Relaxed structures: VTaCSe2

The amount of Br in a sheet of VTaCSe2 was varied, by putting it in place of one Se atom (next to 3 Ta) in cells of 45, 20 and 10 atoms. In each cell the atoms and the in-plane lattice relaxed.

A sheet of VTaCSe2, relaxed in r2SCAN (our DFT code):
5
Lattice="3.2403 0 0 -1.6202 2.8062 0 0 0 18.7713" pbc="T T F"
Se 0 0 6.544
V 1.62 0.935 8.218
C 0 1.871 9.252
Ta 0 0 10.416
Se 1.62 0.935 12.223

A sheet of VTaCSe2, relaxed in PBEsol (our DFT code):
5
Lattice="3.197 0 0 -1.5985 2.7687 0 0 0 18.7713" pbc="T T F"
Se 0 0 6.536
V 1.599 0.923 8.223
C 0 1.846 9.237
Ta 0 0 10.417
Se 1.599 0.923 12.239

A sheet of VTaCSe2, relaxed in SCAN (GPAW):
5
Lattice="3.2283 0 0 -1.6141 2.7958 0 0 0 18.7713" pbc="T T F"
Se 0 0 6.544
V 1.614 0.932 8.221
C 0 1.864 9.255
Ta 0 0 10.414
Se 1.614 0.932 12.218

Br substituting for Se (next to 3 Ta) in a sheet of VTaCSe2, 5.56% Br, relaxed in r2SCAN (our DFT code):
45
Lattice="9.7393 0 0 -4.8696 8.4344 0 0 0 18.7713" pbc="T T F"
Se -1.62 2.81 6.546
Se 4.866 2.81 6.546
Se -3.246 5.627 6.546
Se 0.001 5.624 6.549
Se 3.245 5.624 6.549
Se 1.623 8.433 6.549
Se 0.008 0.004 6.553
Se 3.239 0.004 6.553
Se 1.623 2.803 6.553
V 1.623 0.937 8.243
V 4.878 0.945 8.217
V 8.108 0.945 8.217
V 6.493 3.749 8.216
V -0.011 3.752 8.217
V 3.257 3.752 8.217
V -1.626 6.549 8.217
V 4.873 6.549 8.217
V 1.623 6.56 8.234
C 1.623 4.691 9.245
C 0.005 7.495 9.245
C 3.242 7.495 9.245
C 0.005 1.872 9.263
C 3.242 1.872 9.263
C 6.493 1.88 9.251
C -1.628 4.683 9.251
C 4.874 4.683 9.251
C -3.246 7.503 9.263
Ta 6.493 0.003 10.412
Ta -1.617 2.808 10.413
Ta 4.863 2.808 10.413
Ta 1.623 2.874 10.387
Ta -3.246 5.63 10.413
Ta -0.003 5.621 10.412
Ta 3.249 5.621 10.412
Ta -1.569 8.403 10.387
Ta 4.815 8.403 10.387
Se 4.877 0.932 12.219
Se 8.108 0.932 12.219
Se 6.493 3.749 12.217
Se 0.001 3.758 12.219
Se 3.246 3.758 12.219
Se -1.615 6.556 12.219
Se 1.623 6.56 12.214
Se 4.861 6.556 12.219
Br 1.623 0.937 12.276

Br substituting for Se (next to 3 Ta) in a sheet of VTaCSe2, 5.56% Br, relaxed in PBEsol (our DFT code):
45
Lattice="9.6046 0 0 -4.8023 8.3178 0 0 0 18.7713" pbc="T T F"
Se 0.007 0.004 6.543
Se 3.195 0.004 6.543
Se -1.597 2.77 6.538
Se 1.601 2.765 6.543
Se 4.799 2.77 6.538
Se -3.202 5.549 6.538
Se 0.002 5.546 6.539
Se 3.2 5.546 6.539
Se 1.601 8.316 6.539
V 1.601 0.924 8.244
V 4.808 0.931 8.224
V 7.999 0.931 8.224
V -0.008 3.698 8.224
V 3.21 3.698 8.224
V 6.403 3.697 8.221
V -1.604 6.462 8.224
V 1.601 6.469 8.233
V 4.805 6.462 8.224
C 0.002 1.847 9.243
C 3.199 1.847 9.243
C 6.403 1.853 9.237
C -1.604 4.619 9.237
C 1.601 4.624 9.229
C 4.806 4.619 9.237
C -3.202 7.396 9.243
C 0.003 7.392 9.229
C 3.199 7.392 9.229
Ta 6.403 0.001 10.413
Ta -1.596 2.77 10.416
Ta 1.601 2.821 10.396
Ta 4.798 2.77 10.416
Ta -0.001 5.545 10.413
Ta 3.203 5.545 10.413
Ta -3.202 5.55 10.416
Ta -1.559 8.293 10.396
Ta 4.76 8.293 10.396
Se 4.812 0.92 12.236
Se 7.994 0.92 12.236
Se -0.001 3.708 12.236
Se 3.203 3.708 12.236
Se 6.403 3.697 12.237
Se -1.592 6.463 12.236
Se 1.601 6.469 12.231
Se 4.793 6.463 12.236
Br 1.601 0.924 12.28

Br substituting for Se (next to 3 Ta) in a sheet of VTaCSe2, 12.5% Br, relaxed in r2SCAN (our DFT code):
20
Lattice="6.5164 0 0 -3.2582 5.6434 0 0 0 18.7713" pbc="T T F"
Se 1.629 2.823 6.542
Se 0.001 5.643 6.542
Se 3.257 5.643 6.542
Se -1.629 2.822 6.615
V 4.887 0.851 8.207
V 0.077 3.807 8.207
V 3.181 3.807 8.207
V 1.629 0.941 8.265
C 1.629 4.703 9.235
C 0.013 1.874 9.269
C 3.246 1.874 9.269
C -1.629 4.717 9.269
Ta -1.629 2.822 10.363
Ta 1.629 2.903 10.399
Ta 0.07 5.603 10.399
Ta 3.188 5.603 10.399
Br 1.629 0.941 12.249
Se 4.887 0.944 12.211
Se -0.003 3.761 12.211
Se 3.261 3.761 12.211

Br substituting for Se (next to 3 Ta) in a sheet of VTaCSe2, 12.5% Br, relaxed in PBEsol (our DFT code):
20
Lattice="6.4174 0 0 -3.2087 5.5577 0 0 0 18.7713" pbc="T T F"
Se 1.604 2.784 6.532
Se 0.004 5.555 6.532
Se 3.205 5.555 6.532
Se -1.604 2.779 6.586
V 4.813 0.862 8.219
V 0.056 3.737 8.219
V 3.153 3.737 8.219
V 1.604 0.926 8.254
C 0.006 1.849 9.243
C 3.203 1.849 9.243
C -1.604 4.638 9.243
C 1.604 4.631 9.232
Ta -1.604 2.779 10.381
Ta 1.604 2.84 10.404
Ta 0.053 5.527 10.404
Ta 3.156 5.527 10.404
Se 4.813 0.927 12.232
Se 0 3.705 12.232
Se 3.209 3.705 12.232
Br 1.604 0.926 12.265

Br substituting for Se (next to 3 Ta) in a sheet of VTaCSe2, 25% Br, relaxed in r2SCAN (our DFT code):
10
Lattice="0 5.7089 0 -3.2613 0 0 0 0 18.7713" pbc="T T F"
Se 0 0.012 6.545
Se -1.631 2.847 6.612
V 0 3.901 8.183
V -1.631 0.88 8.253
C -1.631 4.762 9.249
C 0 1.883 9.3
Ta -1.631 2.928 10.347
Ta 0 5.627 10.371
Se 0 3.8 12.189
Br -1.631 0.953 12.256

Br substituting for Se (next to 3 Ta) in a sheet of VTaCSe2, 25% Br, relaxed in PBEsol (our DFT code):
10
Lattice="0 5.5763 0 -3.2132 0 0 0 0 18.7713" pbc="T T F"
Se 0 0.003 6.536
Se -1.607 2.791 6.563
V -1.607 0.904 8.25
V 0 3.744 8.224
C 0 1.853 9.247
C -1.607 4.648 9.228
Ta -1.607 2.835 10.382
Ta 0 5.522 10.372
Se 0 3.72 12.223
Br -1.607 0.933 12.279

Br substituting for Se (next to 3 Ta) in a sheet of VTaCSe2, 25% Br, relaxed in SCAN (GPAW):
10
Lattice="0 5.6722 0 -3.2515 0 0 0 0 18.7713" pbc="T T F"
Se 0 0.006 6.547
Se -1.626 2.829 6.597
V 0 3.846 8.198
V -1.626 0.895 8.253
C 0 1.879 9.291
C -1.626 4.731 9.253
Ta -1.626 2.906 10.353
Ta 0 5.597 10.362
Se 0 3.781 12.184
Br -1.626 0.947 12.267
